Relaxed structures: TaCoCuAl

Films of TaCoCuAl with (110) faces were cut to different thicknesses. Each has the bulk's composition, and bare surfaces. The in-plane lattice was held at the bulk's, and all atoms relaxed.

TaCoCuAl (F-43m), relaxed in r2SCAN+rVV10:
{"group": "F-43m", "cell": {"a": 5.943}, "sites": [["Al", "4b", 0, 0, 0.5], ["Co", "4c", 0.25, 0.25, 0.25], ["Cu", "4d", 0.25, 0.25, 0.75], ["Ta", "4a", 0, 0, 0]]}

The (110) surface of TaCoCuAl (F-43m), 4.2 Å film, relaxed in r2SCAN:
8
Lattice="5.9579 0 0 0 4.2128 0 0 0 15.1008" pbc="T T F"
Cu 1.484 0 6.444
Ta 3.036 2.106 6.506
Al 5.862 2.106 6.538
Co 4.512 0 6.809
Co 1.533 2.106 8.292
Ta 0.057 0 8.595
Al 2.883 0 8.563
Cu 4.463 2.106 8.656

The (110) surface of TaCoCuAl (F-43m), 4.2 Å film, relaxed in PBEsol:
8
Lattice="5.942 0 0 0 4.2016 0 0 0 15.1008" pbc="T T F"
Cu 1.483 0 6.453
Ta 3.027 2.101 6.516
Al 5.85 2.101 6.525
Co 4.495 0 6.805
Co 1.524 2.101 8.295
Ta 0.056 0 8.585
Al 2.879 0 8.576
Cu 4.454 2.101 8.648

The (110) surface of TaCoCuAl (F-43m), 4.2 Å film, relaxed in r2SCAN+rVV10:
8
Lattice="5.9428 0 0 0 4.2022 0 0 0 15.1008" pbc="T T F"
Cu 1.481 0 6.46
Ta 3.029 2.101 6.499
Al 5.85 2.101 6.525
Co 4.498 0 6.81
Co 1.526 2.101 8.291
Ta 0.058 0 8.602
Al 2.878 0 8.576
Cu 4.452 2.101 8.641

The (110) surface of TaCoCuAl (F-43m), 6.3 Å film, relaxed in r2SCAN:
12
Lattice="5.9579 0 0 0 4.2128 0 0 0 17.2016" pbc="T T F"
Cu 1.385 0 6.276
Al 5.882 2.106 6.439
Ta 2.941 2.106 6.604
Co 4.495 0 6.717
Ta 0.113 0 8.601
Al 3.01 0 8.601
Co 1.628 2.106 8.601
Cu 4.569 2.106 8.601
Co 4.495 0 10.484
Ta 2.941 2.106 10.597
Al 5.882 2.106 10.762
Cu 1.385 0 10.925

The (110) surface of TaCoCuAl (F-43m), 6.3 Å film, relaxed in PBEsol:
12
Lattice="5.942 0 0 0 4.2016 0 0 0 17.2016" pbc="T T F"
Cu 1.38 0 6.281
Al 5.871 2.101 6.443
Ta 2.933 2.101 6.609
Co 4.483 0 6.723
Ta 0.113 0 8.601
Al 2.997 0 8.601
Co 1.623 2.101 8.601
Cu 4.555 2.101 8.601
Co 4.483 0 10.479
Ta 2.933 2.101 10.592
Al 5.871 2.101 10.759
Cu 1.38 0 10.921

The (110) surface of TaCoCuAl (F-43m), 6.3 Å film, relaxed in r2SCAN+rVV10:
12
Lattice="5.9428 0 0 0 4.2022 0 0 0 17.2016" pbc="T T F"
Cu 1.385 0 6.289
Al 5.867 2.101 6.437
Ta 2.935 2.101 6.604
Co 4.481 0 6.718
Ta 0.111 0 8.601
Al 3.001 0 8.601
Co 1.621 2.101 8.601
Cu 4.557 2.101 8.601
Co 4.481 0 10.484
Ta 2.935 2.101 10.598
Al 5.867 2.101 10.764
Cu 1.385 0 10.913

The (110) surface of TaCoCuAl (F-43m), 8.4 Å film, relaxed in r2SCAN:
16
Lattice="5.9579 0 0 0 4.2128 0 0 0 19.3024" pbc="T T F"
Cu 1.311 0 6.009
Al 5.815 2.106 6.398
Co 4.409 0 6.689
Ta 2.8 2.106 6.655
Ta 0.202 0 8.443
Cu 4.528 2.106 8.608
Al 3.071 0 8.653
Co 1.697 2.106 8.755
Co 4.676 0 10.547
Al 0.092 2.106 10.649
Cu 1.549 0 10.694
Ta 3.181 2.106 10.86
Ta 5.778 0 12.647
Co 1.43 2.106 12.613
Al 2.836 0 12.905
Cu 4.29 2.106 13.293

The (110) surface of TaCoCuAl (F-43m), 8.4 Å film, relaxed in PBEsol:
16
Lattice="5.942 0 0 0 4.2016 0 0 0 19.3024" pbc="T T F"
Cu 1.315 0 6.03
Al 5.803 2.101 6.407
Co 4.395 0 6.695
Ta 2.797 2.101 6.664
Ta 0.198 0 8.444
Cu 4.511 2.101 8.61
Al 3.057 0 8.657
Co 1.691 2.101 8.757
Co 4.662 0 10.545
Al 0.086 2.101 10.645
Cu 1.54 0 10.693
Ta 3.169 2.101 10.858
Ta 5.768 0 12.639
Co 1.424 2.101 12.607
Al 2.832 0 12.896
Cu 4.286 2.101 13.273

The (110) surface of TaCoCuAl (F-43m), 8.4 Å film, relaxed in r2SCAN+rVV10:
16
Lattice="5.9428 0 0 0 4.2022 0 0 0 19.3024" pbc="T T F"
Cu 1.308 0 6.017
Al 5.797 2.101 6.395
Co 4.396 0 6.693
Ta 2.793 2.101 6.659
Ta 0.203 0 8.445
Cu 4.518 2.101 8.609
Al 3.063 0 8.655
Co 1.692 2.101 8.76
Co 4.664 0 10.543
Al 0.092 2.101 10.647
Cu 1.547 0 10.693
Ta 3.174 2.101 10.858
Ta 5.764 0 12.643
Co 1.425 2.101 12.61
Al 2.826 0 12.907
Cu 4.279 2.101 13.285

The (110) surface of TaCoCuAl (F-43m), 10.5 Å film, relaxed in r2SCAN:
20
Lattice="5.9579 0 0 0 4.2128 0 0 0 21.4032" pbc="T T F"
Cu 1.335 0 6.125
Al 5.832 2.106 6.416
Ta 2.854 2.106 6.615
Co 4.424 0 6.686
Ta 0.108 0 8.489
Al 3.034 0 8.633
Co 1.598 2.106 8.649
Cu 4.558 2.106 8.608
Cu 1.465 0 10.702
Co 4.565 0 10.702
Al 0.042 2.106 10.702
Ta 3.042 2.106 10.702
Al 3.034 0 12.77
Co 1.598 2.106 12.754
Cu 4.558 2.106 12.795
Ta 0.108 0 12.914
Co 4.424 0 14.717
Ta 2.854 2.106 14.788
Al 5.832 2.106 14.987
Cu 1.335 0 15.278

The (110) surface of TaCoCuAl (F-43m), 10.5 Å film, relaxed in PBEsol:
20
Lattice="5.942 0 0 0 4.2016 0 0 0 21.4032" pbc="T T F"
Cu 1.33 0 6.101
Al 5.809 2.101 6.405
Co 4.391 0 6.696
Ta 2.825 2.101 6.652
Ta 0.127 0 8.468
Cu 4.574 2.101 8.609
Al 3.033 0 8.655
Co 1.585 2.101 8.678
Cu 1.453 0 10.702
Co 4.558 0 10.702
Al 0.043 2.101 10.702
Ta 3.048 2.101 10.702
Al 3.033 0 12.748
Co 1.585 2.101 12.725
Cu 4.574 2.101 12.794
Ta 0.127 0 12.936
Co 4.391 0 14.707
Ta 2.825 2.101 14.752
Al 5.809 2.101 14.999
Cu 1.33 0 15.302

The (110) surface of TaCoCuAl (F-43m), 10.5 Å film, relaxed in r2SCAN+rVV10:
20
Lattice="5.9428 0 0 0 4.2022 0 0 0 21.4032" pbc="T T F"
Cu 1.343 0 6.172
Al 5.825 2.101 6.427
Ta 2.864 2.101 6.608
Co 4.42 0 6.693
Ta 0.096 0 8.511
Al 3.017 0 8.631
Co 1.591 2.101 8.642
Cu 4.534 2.101 8.611
Cu 1.466 0 10.702
Co 4.544 0 10.702
Al 0.039 2.101 10.702
Ta 3.027 2.101 10.702
Al 3.017 0 12.773
Co 1.591 2.101 12.761
Cu 4.534 2.101 12.792
Ta 0.096 0 12.893
Co 4.42 0 14.71
Ta 2.864 2.101 14.795
Al 5.825 2.101 14.976
Cu 1.343 0 15.231
